Relaxed structures: AlBN2

Films of AlBN2 with (11-20) faces were cut to different thicknesses. Each has the bulk's composition, and bare surfaces. The in-plane lattice was held at the bulk's, and all atoms relaxed.

The (11-20) surface of AlBN2 (P3m1), 4.3 Å film, relaxed in r2SCAN (VASP):
12
Lattice="4.6479 0 0 0 4.9493 0 0 0 15.8511" pbc="T T F"
N 3.153 4.148 6.402
Al 2.289 2.577 6.496
N 0.488 2.552 6.652
B 4.496 3.896 6.804
N 3.048 1.684 7.926
B 4.606 1.693 7.926
N 0.473 4.923 7.926
Al 2.392 4.948 7.926
B 4.496 3.896 9.047
N 0.488 2.552 9.199
Al 2.289 2.577 9.356
N 3.153 4.148 9.45
